Relaxed structures: Pb2SnSTe2

Biaxial strain was applied to Pb2SnSTe2 in the (0001) plane. Positive strain is tensile. The atoms and the rest of the lattice relaxed, so that the only stress is the imposed one.

Pb2SnSTe2 (P3m1), relaxed in LDA (VASP):
{"group": "P3m1", "cell": {"a": 4.357, "c": 10.628}, "sites": [["Pb", "1a", 0, 0, 0.8364], ["Pb", "1b", "1/3", "2/3", 0.4729], ["S", "1a", 0, 0, 0.3261], ["Sn", "1c", "2/3", "1/3", 0.1913], ["Te", "1b", "1/3", "2/3", 0.0189], ["Te", "1c", "2/3", "1/3", 0.6544]]}

Pb2SnSTe2 (P3m1), relaxed in vdW-DF3-opt2 (Quantum ESPRESSO):
{"group": "P3m1", "cell": {"a": 4.434, "c": 10.843}, "sites": [["Pb", "1a", 0, 0, 0.8349], ["Pb", "1b", "1/3", "2/3", 0.4729], ["S", "1a", 0, 0, 0.3285], ["Sn", "1c", "2/3", "1/3", 0.1891], ["Te", "1b", "1/3", "2/3", 0.0187], ["Te", "1c", "2/3", "1/3", 0.6559]]}

Pb2SnSTe2 (P3m1), relaxed in r2SCAN+rVV10 (our DFT code):
{"group": "P3m1", "cell": {"a": 4.425, "c": 10.812}, "sites": [["Pb", "1a", 0, 0, 0.8334], ["Pb", "1b", "1/3", "2/3", 0.471], ["S", "1a", 0, 0, 0.3299], ["Sn", "1c", "2/3", "1/3", 0.1877], ["Te", "1b", "1/3", "2/3", 0.0208], ["Te", "1c", "2/3", "1/3", 0.6571]]}

Pb2SnSTe2 (P3m1), relaxed in TPSSh (VASP):
{"group": "P3m1", "cell": {"a": 4.445, "c": 10.868}, "sites": [["Pb", "1a", 0, 0, 0.8335], ["Pb", "1b", "1/3", "2/3", 0.4706], ["S", "1a", 0, 0, 0.3297], ["Sn", "1c", "2/3", "1/3", 0.1883], ["Te", "1b", "1/3", "2/3", 0.0208], ["Te", "1c", "2/3", "1/3", 0.657]]}

Pb2SnSTe2 (P3m1), -1.6% biaxial strain in the (0001) plane, relaxed in r2SCAN (our DFT code):
{"group": "P3m1", "cell": {"a": 4.376, "c": 11.058}, "sites": [["Pb", "1a", 0, 0, 0.8354], ["Pb", "1b", "1/3", "2/3", 0.4737], ["S", "1a", 0, 0, 0.3274], ["Sn", "1c", "2/3", "1/3", 0.1883], ["Te", "1b", "1/3", "2/3", 0.0191], ["Te", "1c", "2/3", "1/3", 0.6561]]}

Pb2SnSTe2 (P3m1), -1.6% biaxial strain in the (0001) plane, relaxed in PBEsol (our DFT code):
{"group": "P3m1", "cell": {"a": 4.32, "c": 10.915}, "sites": [["Pb", "1a", 0, 0, 0.8364], ["Pb", "1b", "1/3", "2/3", 0.4737], ["S", "1a", 0, 0, 0.3258], ["Sn", "1c", "2/3", "1/3", 0.1902], ["Te", "1b", "1/3", "2/3", 0.0189], ["Te", "1c", "2/3", "1/3", 0.655]]}

Pb2SnSTe2 (P3m1), -1.6% biaxial strain in the (0001) plane, relaxed in LDA (VASP):
{"group": "P3m1", "cell": {"a": 4.286, "c": 10.821}, "sites": [["Pb", "1a", 0, 0, 0.8369], ["Pb", "1b", "1/3", "2/3", 0.474], ["S", "1a", 0, 0, 0.3253], ["Sn", "1c", "2/3", "1/3", 0.1908], ["Te", "1b", "1/3", "2/3", 0.0186], ["Te", "1c", "2/3", "1/3", 0.6544]]}

Pb2SnSTe2 (P3m1), -1.6% biaxial strain in the (0001) plane, relaxed in vdW-DF3-opt2 (Quantum ESPRESSO):
{"group": "P3m1", "cell": {"a": 4.363, "c": 11.026}, "sites": [["Pb", "1a", 0, 0, 0.8357], ["Pb", "1b", "1/3", "2/3", 0.4741], ["S", "1a", 0, 0, 0.3273], ["Sn", "1c", "2/3", "1/3", 0.1892], ["Te", "1b", "1/3", "2/3", 0.0182], ["Te", "1c", "2/3", "1/3", 0.6555]]}

Pb2SnSTe2 (P3m1), -1.6% biaxial strain in the (0001) plane, relaxed in r2SCAN+rVV10 (our DFT code):
{"group": "P3m1", "cell": {"a": 4.354, "c": 10.985}, "sites": [["Pb", "1a", 0, 0, 0.8355], ["Pb", "1b", "1/3", "2/3", 0.4735], ["S", "1a", 0, 0, 0.3271], ["Sn", "1c", "2/3", "1/3", 0.1888], ["Te", "1b", "1/3", "2/3", 0.0192], ["Te", "1c", "2/3", "1/3", 0.6558]]}

Pb2SnSTe2 (P3m1), -1.6% biaxial strain in the (0001) plane, relaxed in HSE06 (VASP):
{"group": "P3m1", "cell": {"a": 4.363, "c": 11.13}, "sites": [["Pb", "1a", 0, 0, 0.8295], ["Pb", "1b", "1/3", "2/3", 0.4691], ["S", "1a", 0, 0, 0.3349], ["Sn", "1c", "2/3", "1/3", 0.183], ["Te", "1b", "1/3", "2/3", 0.0224], ["Te", "1c", "2/3", "1/3", 0.6612]]}

Pb2SnSTe2 (P3m1), -0.8% biaxial strain in the (0001) plane, relaxed in r2SCAN (our DFT code):
{"group": "P3m1", "cell": {"a": 4.412, "c": 11.09}, "sites": [["Pb", "1a", 0, 0, 0.8276], ["Pb", "1b", "1/3", "2/3", 0.4665], ["S", "1a", 0, 0, 0.3371], ["Sn", "1c", "2/3", "1/3", 0.1819], ["Te", "1b", "1/3", "2/3", 0.0247], ["Te", "1c", "2/3", "1/3", 0.6621]]}

Pb2SnSTe2 (P3m1), -0.8% biaxial strain in the (0001) plane, relaxed in PBEsol (our DFT code):
{"group": "P3m1", "cell": {"a": 4.355, "c": 10.821}, "sites": [["Pb", "1a", 0, 0, 0.8363], ["Pb", "1b", "1/3", "2/3", 0.4733], ["S", "1a", 0, 0, 0.326], ["Sn", "1c", "2/3", "1/3", 0.1904], ["Te", "1b", "1/3", "2/3", 0.0189], ["Te", "1c", "2/3", "1/3", 0.6549]]}

Pb2SnSTe2 (P3m1), -0.8% biaxial strain in the (0001) plane, relaxed in LDA (VASP):
{"group": "P3m1", "cell": {"a": 4.321, "c": 10.724}, "sites": [["Pb", "1a", 0, 0, 0.8365], ["Pb", "1b", "1/3", "2/3", 0.4733], ["S", "1a", 0, 0, 0.3259], ["Sn", "1c", "2/3", "1/3", 0.1909], ["Te", "1b", "1/3", "2/3", 0.0189], ["Te", "1c", "2/3", "1/3", 0.6545]]}

Pb2SnSTe2 (P3m1), -0.8% biaxial strain in the (0001) plane, relaxed in vdW-DF3-opt2 (Quantum ESPRESSO):
{"group": "P3m1", "cell": {"a": 4.398, "c": 10.933}, "sites": [["Pb", "1a", 0, 0, 0.8347], ["Pb", "1b", "1/3", "2/3", 0.473], ["S", "1a", 0, 0, 0.3286], ["Sn", "1c", "2/3", "1/3", 0.1886], ["Te", "1b", "1/3", "2/3", 0.0189], ["Te", "1c", "2/3", "1/3", 0.6562]]}

Pb2SnSTe2 (P3m1), -0.8% biaxial strain in the (0001) plane, relaxed in r2SCAN+rVV10 (our DFT code):
{"group": "P3m1", "cell": {"a": 4.389, "c": 10.905}, "sites": [["Pb", "1a", 0, 0, 0.8334], ["Pb", "1b", "1/3", "2/3", 0.4713], ["S", "1a", 0, 0, 0.3298], ["Sn", "1c", "2/3", "1/3", 0.1874], ["Te", "1b", "1/3", "2/3", 0.0208], ["Te", "1c", "2/3", "1/3", 0.6573]]}

Pb2SnSTe2 (P3m1), -0.8% biaxial strain in the (0001) plane, relaxed in HSE06 (VASP):
{"group": "P3m1", "cell": {"a": 4.399, "c": 11.047}, "sites": [["Pb", "1a", 0, 0, 0.8285], ["Pb", "1b", "1/3", "2/3", 0.4677], ["S", "1a", 0, 0, 0.3359], ["Sn", "1c", "2/3", "1/3", 0.1826], ["Te", "1b", "1/3", "2/3", 0.0235], ["Te", "1c", "2/3", "1/3", 0.6617]]}

Pb2SnSTe2 (P3m1), +0.8% biaxial strain in the (0001) plane, relaxed in r2SCAN (our DFT code):
{"group": "P3m1", "cell": {"a": 4.483, "c": 10.879}, "sites": [["Pb", "1a", 0, 0, 0.8285], ["Pb", "1b", "1/3", "2/3", 0.4667], ["S", "1a", 0, 0, 0.3362], ["Sn", "1c", "2/3", "1/3", 0.1832], ["Te", "1b", "1/3", "2/3", 0.0241], ["Te", "1c", "2/3", "1/3", 0.6612]]}

Pb2SnSTe2 (P3m1), +0.8% biaxial strain in the (0001) plane, relaxed in PBEsol (our DFT code):
{"group": "P3m1", "cell": {"a": 4.425, "c": 10.634}, "sites": [["Pb", "1a", 0, 0, 0.836], ["Pb", "1b", "1/3", "2/3", 0.4724], ["S", "1a", 0, 0, 0.3266], ["Sn", "1c", "2/3", "1/3", 0.1909], ["Te", "1b", "1/3", "2/3", 0.0192], ["Te", "1c", "2/3", "1/3", 0.6549]]}

Pb2SnSTe2 (P3m1), +0.8% biaxial strain in the (0001) plane, relaxed in LDA (VASP):
{"group": "P3m1", "cell": {"a": 4.391, "c": 10.533}, "sites": [["Pb", "1a", 0, 0, 0.8362], ["Pb", "1b", "1/3", "2/3", 0.4724], ["S", "1a", 0, 0, 0.3264], ["Sn", "1c", "2/3", "1/3", 0.1915], ["Te", "1b", "1/3", "2/3", 0.0191], ["Te", "1c", "2/3", "1/3", 0.6544]]}

Pb2SnSTe2 (P3m1), +0.8% biaxial strain in the (0001) plane, relaxed in vdW-DF3-opt2 (Quantum ESPRESSO):
{"group": "P3m1", "cell": {"a": 4.469, "c": 10.749}, "sites": [["Pb", "1a", 0, 0, 0.8346], ["Pb", "1b", "1/3", "2/3", 0.4724], ["S", "1a", 0, 0, 0.3289], ["Sn", "1c", "2/3", "1/3", 0.1892], ["Te", "1b", "1/3", "2/3", 0.019], ["Te", "1c", "2/3", "1/3", 0.656]]}

Pb2SnSTe2 (P3m1), +0.8% biaxial strain in the (0001) plane, relaxed in r2SCAN+rVV10 (our DFT code):
{"group": "P3m1", "cell": {"a": 4.46, "c": 10.72}, "sites": [["Pb", "1a", 0, 0, 0.8335], ["Pb", "1b", "1/3", "2/3", 0.4708], ["S", "1a", 0, 0, 0.33], ["Sn", "1c", "2/3", "1/3", 0.188], ["Te", "1b", "1/3", "2/3", 0.0207], ["Te", "1c", "2/3", "1/3", 0.657]]}

Pb2SnSTe2 (P3m1), +0.8% biaxial strain in the (0001) plane, relaxed in HSE06 (VASP):
{"group": "P3m1", "cell": {"a": 4.47, "c": 10.837}, "sites": [["Pb", "1a", 0, 0, 0.8298], ["Pb", "1b", "1/3", "2/3", 0.4684], ["S", "1a", 0, 0, 0.3345], ["Sn", "1c", "2/3", "1/3", 0.1842], ["Te", "1b", "1/3", "2/3", 0.0226], ["Te", "1c", "2/3", "1/3", 0.6605]]}

Pb2SnSTe2 (P3m1), +1.6% biaxial strain in the (0001) plane, relaxed in r2SCAN (our DFT code) (doubtful):
{"group": "P3m1", "cell": {"a": 4.518, "c": 10.78}, "sites": [["Pb", "1a", 0, 0, 0.8289], ["Pb", "1b", "1/3", "2/3", 0.4667], ["S", "1a", 0, 0, 0.3359], ["Sn", "1c", "2/3", "1/3", 0.1838], ["Te", "1b", "1/3", "2/3", 0.0239], ["Te", "1c", "2/3", "1/3", 0.6608]]}

Pb2SnSTe2 (P3m1), +1.6% biaxial strain in the (0001) plane, relaxed in PBEsol (our DFT code):
{"group": "P3m1", "cell": {"a": 4.461, "c": 10.539}, "sites": [["Pb", "1a", 0, 0, 0.8358], ["Pb", "1b", "1/3", "2/3", 0.4719], ["S", "1a", 0, 0, 0.327], ["Sn", "1c", "2/3", "1/3", 0.1911], ["Te", "1b", "1/3", "2/3", 0.0194], ["Te", "1c", "2/3", "1/3", 0.6549]]}

Pb2SnSTe2 (P3m1), +1.6% biaxial strain in the (0001) plane, relaxed in LDA (VASP):
{"group": "P3m1", "cell": {"a": 4.426, "c": 10.438}, "sites": [["Pb", "1a", 0, 0, 0.8361], ["Pb", "1b", "1/3", "2/3", 0.472], ["S", "1a", 0, 0, 0.3267], ["Sn", "1c", "2/3", "1/3", 0.1917], ["Te", "1b", "1/3", "2/3", 0.0192], ["Te", "1c", "2/3", "1/3", 0.6544]]}

Pb2SnSTe2 (P3m1), +1.6% biaxial strain in the (0001) plane, relaxed in vdW-DF3-opt2 (Quantum ESPRESSO):
{"group": "P3m1", "cell": {"a": 4.505, "c": 10.657}, "sites": [["Pb", "1a", 0, 0, 0.8347], ["Pb", "1b", "1/3", "2/3", 0.4721], ["S", "1a", 0, 0, 0.3289], ["Sn", "1c", "2/3", "1/3", 0.1896], ["Te", "1b", "1/3", "2/3", 0.0189], ["Te", "1c", "2/3", "1/3", 0.6558]]}

Pb2SnSTe2 (P3m1), +1.6% biaxial strain in the (0001) plane, relaxed in r2SCAN+rVV10 (our DFT code):
{"group": "P3m1", "cell": {"a": 4.495, "c": 10.626}, "sites": [["Pb", "1a", 0, 0, 0.8335], ["Pb", "1b", "1/3", "2/3", 0.4706], ["S", "1a", 0, 0, 0.33], ["Sn", "1c", "2/3", "1/3", 0.1884], ["Te", "1b", "1/3", "2/3", 0.0207], ["Te", "1c", "2/3", "1/3", 0.6568]]}

Pb2SnSTe2 (P3m1), +1.6% biaxial strain in the (0001) plane, relaxed in TPSSh (VASP):
{"group": "P3m1", "cell": {"a": 4.515, "c": 10.675}, "sites": [["Pb", "1a", 0, 0, 0.8337], ["Pb", "1b", "1/3", "2/3", 0.47], ["S", "1a", 0, 0, 0.3297], ["Sn", "1c", "2/3", "1/3", 0.1892], ["Te", "1b", "1/3", "2/3", 0.0208], ["Te", "1c", "2/3", "1/3", 0.6566]]}

Pb2SnSTe2 (P3m1), +1.6% biaxial strain in the (0001) plane, relaxed in HSE06 (VASP):
{"group": "P3m1", "cell": {"a": 4.505, "c": 10.742}, "sites": [["Pb", "1a", 0, 0, 0.8304], ["Pb", "1b", "1/3", "2/3", 0.4686], ["S", "1a", 0, 0, 0.3339], ["Sn", "1c", "2/3", "1/3", 0.185], ["Te", "1b", "1/3", "2/3", 0.0222], ["Te", "1c", "2/3", "1/3", 0.6599]]}

Pb2SnSTe2 (P3m1), +1.6% biaxial strain in the (0001) plane, other dimensions held, relaxed in r2SCAN (our DFT code):
{"group": "P3m1", "cell": {"a": 4.518, "c": 10.986}, "sites": [["Pb", "1a", 0, 0, 0.8253], ["Pb", "1b", "1/3", "2/3", 0.4639], ["S", "1a", 0, 0, 0.3403], ["Sn", "1c", "2/3", "1/3", 0.1802], ["Te", "1b", "1/3", "2/3", 0.0265], ["Te", "1c", "2/3", "1/3", 0.6639]]}

Pb2SnSTe2 (P3m1), +1.6% biaxial strain in the (0001) plane, other dimensions held, relaxed in PBEsol (our DFT code):
{"group": "P3m1", "cell": {"a": 4.461, "c": 10.727}, "sites": [["Pb", "1a", 0, 0, 0.8349], ["Pb", "1b", "1/3", "2/3", 0.4719], ["S", "1a", 0, 0, 0.3282], ["Sn", "1c", "2/3", "1/3", 0.1897], ["Te", "1b", "1/3", "2/3", 0.0196], ["Te", "1c", "2/3", "1/3", 0.6559]]}

Pb2SnSTe2 (P3m1), +1.6% biaxial strain in the (0001) plane, other dimensions held, relaxed in LDA (VASP):
{"group": "P3m1", "cell": {"a": 4.426, "c": 10.63}, "sites": [["Pb", "1a", 0, 0, 0.8355], ["Pb", "1b", "1/3", "2/3", 0.4723], ["S", "1a", 0, 0, 0.3274], ["Sn", "1c", "2/3", "1/3", 0.1906], ["Te", "1b", "1/3", "2/3", 0.0191], ["Te", "1c", "2/3", "1/3", 0.6551]]}

Pb2SnSTe2 (P3m1), +1.6% biaxial strain in the (0001) plane, other dimensions held, relaxed in vdW-DF3-opt2 (Quantum ESPRESSO):
{"group": "P3m1", "cell": {"a": 4.505, "c": 10.844}, "sites": [["Pb", "1a", 0, 0, 0.8321], ["Pb", "1b", "1/3", "2/3", 0.4704], ["S", "1a", 0, 0, 0.3322], ["Sn", "1c", "2/3", "1/3", 0.1867], ["Te", "1b", "1/3", "2/3", 0.0205], ["Te", "1c", "2/3", "1/3", 0.6581]]}

Pb2SnSTe2 (P3m1), +1.6% biaxial strain in the (0001) plane, other dimensions held, relaxed in r2SCAN+rVV10 (our DFT code):
{"group": "P3m1", "cell": {"a": 4.495, "c": 10.813}, "sites": [["Pb", "1a", 0, 0, 0.8299], ["Pb", "1b", "1/3", "2/3", 0.4677], ["S", "1a", 0, 0, 0.3345], ["Sn", "1c", "2/3", "1/3", 0.1848], ["Te", "1b", "1/3", "2/3", 0.0232], ["Te", "1c", "2/3", "1/3", 0.6599]]}

Pb2SnSTe2 (P3m1), +1.6% biaxial strain in the (0001) plane, other dimensions held, relaxed in HSE06 (VASP):
{"group": "P3m1", "cell": {"a": 4.505, "c": 10.94}, "sites": [["Pb", "1a", 0, 0, 0.8265], ["Pb", "1b", "1/3", "2/3", 0.4652], ["S", "1a", 0, 0, 0.3386], ["Sn", "1c", "2/3", "1/3", 0.1812], ["Te", "1b", "1/3", "2/3", 0.0251], ["Te", "1c", "2/3", "1/3", 0.6633]]}
